Relaxed structures: Ba5Bi2O2

One point defect at a time was put into Ba5Bi2O2: O vacancy; Ba vacancy (14-fold site); Bi vacancy (8-fold site). The perfect cell has 36 atoms. Its lattice was held, and the atoms relaxed.

A neutral O vacancy in Ba5Bi2O2 (P4/mmm), 36-atom cell, spin-polarized, relaxed in r2SCAN:
{"group": "I4mm", "cell": {"a": 10.789, "c": 21.334}, "sites": [["Ba", "2a", 0, 0, 0.4976], ["Ba", "2a", 0, 0, 0.996], ["Ba", "4b", 0, 0.5, 0.4982], ["Ba", "8d", 0, 0.2429, 0.6385], ["Ba", "8d", 0, 0.2495, 0.3593], ["Ba", "8d", 0, 0.2517, 0.8591], ["Ba", "8d", 0, 0.2707, 0.1434], ["Bi", "8c", 0.2488, 0.2488, 0.7497], ["Bi", "8c", 0.2492, 0.2492, 0.0017], ["O", "2a", 0, 0, 0.379], ["O", "2a", 0, 0, 0.6198], ["O", "2a", 0, 0, 0.8823], ["O", "4b", 0, 0.5, 0.1214], ["O", "4b", 0, 0.5, 0.3795]]}

A neutral O vacancy in Ba5Bi2O2 (P4/mmm), 36-atom cell, spin-polarized, relaxed in PBEsol:
{"group": "I4mm", "cell": {"a": 10.642, "c": 21.066}, "sites": [["Ba", "2a", 0, 0, 0.4976], ["Ba", "2a", 0, 0, 0.9963], ["Ba", "4b", 0, 0.5, 0.4983], ["Ba", "8d", 0, 0.2432, 0.6381], ["Ba", "8d", 0, 0.2494, 0.3594], ["Ba", "8d", 0, 0.2518, 0.8595], ["Ba", "8d", 0, 0.2702, 0.1431], ["Bi", "8c", 0.2488, 0.2488, 0.7496], ["Bi", "8c", 0.249, 0.249, 0.0018], ["O", "2a", 0, 0, 0.3787], ["O", "2a", 0, 0, 0.6199], ["O", "2a", 0, 0, 0.8824], ["O", "4b", 0, 0.5, 0.1216], ["O", "4b", 0, 0.5, 0.3792]]}

A neutral Ba vacancy (14-fold site) in Ba5Bi2O2 (P4/mmm), 36-atom cell, relaxed in r2SCAN:
{"group": "I4/mmm", "cell": {"a": 10.789, "c": 21.334}, "sites": [["Ba", "2b", 0, 0, 0.5], ["Ba", "4c", 0, 0.5, 0], ["Ba", "16n", 0, 0.2397, 0.1329], ["Ba", "16n", 0, 0.253, 0.3584], ["Bi", "8f", 0.25, 0.25, 0.25], ["Bi", "8h", 0.2448, 0.2448, 0.5], ["O", "4e", 0, 0, 0.1304], ["O", "4e", 0, 0, 0.3797], ["O", "8g", 0, 0.5, 0.1185]]}

A neutral Ba vacancy (14-fold site) in Ba5Bi2O2 (P4/mmm), 36-atom cell, relaxed in PBEsol:
{"group": "I4/mmm", "cell": {"a": 10.642, "c": 21.066}, "sites": [["Ba", "2b", 0, 0, 0.5], ["Ba", "4c", 0, 0.5, 0], ["Ba", "16n", 0, 0.24, 0.1329], ["Ba", "16n", 0, 0.2529, 0.3588], ["Bi", "8f", 0.25, 0.25, 0.25], ["Bi", "8h", 0.2446, 0.2446, 0.5], ["O", "4e", 0, 0, 0.13], ["O", "4e", 0, 0, 0.3794], ["O", "8g", 0, 0.5, 0.1188]]}

A neutral Bi vacancy (8-fold site) in Ba5Bi2O2 (P4/mmm), 36-atom cell, spin-polarized, relaxed in r2SCAN:
{"group": "I4/mmm", "cell": {"a": 10.789, "c": 21.334}, "sites": [["Ba", "8f", 0.25, 0.25, 0.25], ["Ba", "16n", 0, 0.248, 0.3893], ["Ba", "16n", 0, 0.2503, 0.11], ["Bi", "2a", 0, 0, 0], ["Bi", "4c", 0, 0.5, 0], ["Bi", "4d", 0, 0.5, 0.25], ["Bi", "4e", 0, 0, 0.2492], ["O", "16m", 0.2474, 0.2474, 0.3704]]}

A neutral Bi vacancy (8-fold site) in Ba5Bi2O2 (P4/mmm), 36-atom cell, spin-polarized, relaxed in PBEsol:
{"group": "I4/mmm", "cell": {"a": 10.642, "c": 21.066}, "sites": [["Ba", "8f", 0.25, 0.25, 0.25], ["Ba", "16n", 0, 0.2494, 0.11], ["Ba", "16n", 0, 0.2507, 0.3887], ["Bi", "2a", 0, 0, 0], ["Bi", "4c", 0, 0.5, 0], ["Bi", "4d", 0, 0.5, 0.25], ["Bi", "4e", 0, 0, 0.2525], ["O", "16m", 0.2476, 0.2476, 0.3708]]}
